Relaxed structures: Cu2Bi2O2SSe

Sheets with different numbers of (001) layers were taken from layered Cu2Bi2O2SSe, stacked as in the bulk. Each sheet stands free in vacuum, and its atoms and in-plane lattice relaxed.

Cu2Bi2O2SSe (P4mm), relaxed in rVV10:
{"group": "P4mm", "cell": {"a": 3.954, "c": 8.961}, "sites": [["Bi", "1a", 0, 0, 0.0014], ["Bi", "1b", 0.5, 0.5, 0.2879], ["Cu", "2c", 0, 0.5, 0.6644], ["O", "2c", 0, 0.5, 0.1401], ["S", "1b", 0.5, 0.5, 0.8119], ["Se", "1a", 0, 0, 0.4727]]}

A sheet of Cu2Bi2O2SSe (P4mm), 1 layer, unstable to distortion according to a learned potential, relaxed in r2SCAN+D3(BJ):
8
Lattice="3.9227 0 0 0 3.9227 0 0 0 20.2635" pbc="T T F"
Bi 0 0 6.694
O 1.961 0 7.674
O 0 1.961 7.674
Bi 1.961 1.961 9.233
Se 0 0 10.523
Cu 1.961 0 12.538
Cu 0 1.961 12.538
S 1.961 1.961 13.547

A sheet of Cu2Bi2O2SSe (P4mm), 1 layer, unstable to distortion according to a learned potential, relaxed in rVV10:
8
Lattice="3.9961 0 0 0 3.9961 0 0 0 20.2635" pbc="T T F"
Bi 0 0 6.586
O 1.998 0 7.588
O 0 1.998 7.588
Bi 1.998 1.998 9.165
Se 0 0 10.509
Cu 1.998 0 12.665
Cu 0 1.998 12.665
S 1.998 1.998 13.657

A sheet of Cu2Bi2O2SSe (P4mm), 1 layer, unstable to distortion according to a learned potential, relaxed in r2SCAN+rVV10:
8
Lattice="3.9238 0 0 0 3.9238 0 0 0 20.2635" pbc="T T F"
Bi 0 0 6.699
O 1.962 0 7.679
O 0 1.962 7.679
Bi 1.962 1.962 9.233
Se 0 0 10.523
Cu 1.962 0 12.532
Cu 0 1.962 12.532
S 1.962 1.962 13.543

A sheet of Cu2Bi2O2SSe (P4mm), 2 layers, relaxed in r2SCAN+D3(BJ):
16
Lattice="3.9072 0 0 0 3.9072 0 0 0 29.2229" pbc="T T F"
Bi 0 0 6.77
O 1.954 0 7.796
O 0 1.954 7.796
Bi 1.954 1.954 9.255
Se 0 0 10.67
Cu 1.954 0 12.453
Cu 0 1.954 12.453
S 1.954 1.954 13.621
Bi 0 0 15.559
O 1.954 0 16.663
O 0 1.954 16.663
Bi 1.954 1.954 18.074
Se 0 0 19.517
Cu 1.954 0 21.378
Cu 0 1.954 21.378
S 1.954 1.954 22.475

A sheet of Cu2Bi2O2SSe (P4mm), 2 layers, relaxed in rVV10:
16
Lattice="3.9874 0 0 0 3.9874 0 0 0 29.2229" pbc="T T F"
Bi 0 0 6.559
O 1.994 0 7.598
O 0 1.994 7.598
Bi 1.994 1.994 9.085
Se 0 0 10.534
Cu 1.994 0 12.441
Cu 0 1.994 12.441
S 1.994 1.994 13.586
Bi 0 0 15.593
O 1.994 0 16.707
O 0 1.994 16.707
Bi 1.994 1.994 18.146
Se 0 0 19.632
Cu 1.994 0 21.602
Cu 0 1.994 21.602
S 1.994 1.994 22.686

A sheet of Cu2Bi2O2SSe (P4mm), 2 layers, relaxed in r2SCAN+rVV10:
16
Lattice="3.9099 0 0 0 3.9099 0 0 0 29.2229" pbc="T T F"
Bi 0 0 6.767
O 1.955 0 7.793
O 0 1.955 7.793
Bi 1.955 1.955 9.248
Se 0 0 10.663
Cu 1.955 0 12.449
Cu 0 1.955 12.449
S 1.955 1.955 13.62
Bi 0 0 15.564
O 1.955 0 16.667
O 0 1.955 16.667
Bi 1.955 1.955 18.078
Se 0 0 19.52
Cu 1.955 0 21.382
Cu 0 1.955 21.382
S 1.955 1.955 22.479

A sheet of Cu2Bi2O2SSe (P4mm), 3 layers, relaxed in r2SCAN+D3(BJ):
24
Lattice="3.8678 0 0 0 3.8678 0 0 0 38.1824" pbc="T T F"
Bi 0 0 6.718
O 1.934 0 7.856
O 0 1.934 7.856
Bi 1.934 1.934 9.28
Se 0 0 10.835
Cu 1.934 0 12.54
Cu 0 1.934 12.54
S 1.934 1.934 13.808
Bi 0 0 15.564
O 1.934 0 16.751
O 0 1.934 16.751
Bi 1.934 1.934 18.098
Se 0 0 19.643
Cu 1.934 0 21.338
Cu 0 1.934 21.338
S 1.934 1.934 22.609
Bi 0 0 24.365
O 1.934 0 25.551
O 0 1.934 25.551
Bi 1.934 1.934 26.9
Se 0 0 28.483
Cu 1.934 0 30.253
Cu 0 1.934 30.253
S 1.934 1.934 31.409

A sheet of Cu2Bi2O2SSe (P4mm), 3 layers, relaxed in rVV10:
24
Lattice="3.9667 0 0 0 3.9667 0 0 0 38.1824" pbc="T T F"
Bi 0 0 6.49
O 1.983 0 7.578
O 0 1.983 7.578
Bi 1.983 1.983 9.05
Se 0 0 10.61
Cu 1.983 0 12.424
Cu 0 1.983 12.424
S 1.983 1.983 13.654
Bi 0 0 15.51
O 1.983 0 16.686
O 0 1.983 16.686
Bi 1.983 1.983 18.074
Se 0 0 19.629
Cu 1.983 0 21.433
Cu 0 1.983 21.433
S 1.983 1.983 22.667
Bi 0 0 24.51
O 1.983 0 25.688
O 0 1.983 25.688
Bi 1.983 1.983 27.074
Se 0 0 28.66
Cu 1.983 0 30.544
Cu 0 1.983 30.544
S 1.983 1.983 31.656

A sheet of Cu2Bi2O2SSe (P4mm), 3 layers, relaxed in r2SCAN+rVV10:
24
Lattice="3.8712 0 0 0 3.8712 0 0 0 38.1824" pbc="T T F"
Bi 0 0 6.709
O 1.936 0 7.846
O 0 1.936 7.846
Bi 1.936 1.936 9.268
Se 0 0 10.825
Cu 1.936 0 12.531
Cu 0 1.936 12.531
S 1.936 1.936 13.802
Bi 0 0 15.561
O 1.936 0 16.749
O 0 1.936 16.749
Bi 1.936 1.936 18.095
Se 0 0 19.644
Cu 1.936 0 21.342
Cu 0 1.936 21.342
S 1.936 1.936 22.616
Bi 0 0 24.373
O 1.936 0 25.56
O 0 1.936 25.56
Bi 1.936 1.936 26.907
Se 0 0 28.494
Cu 1.936 0 30.261
Cu 0 1.936 30.261
S 1.936 1.936 31.418
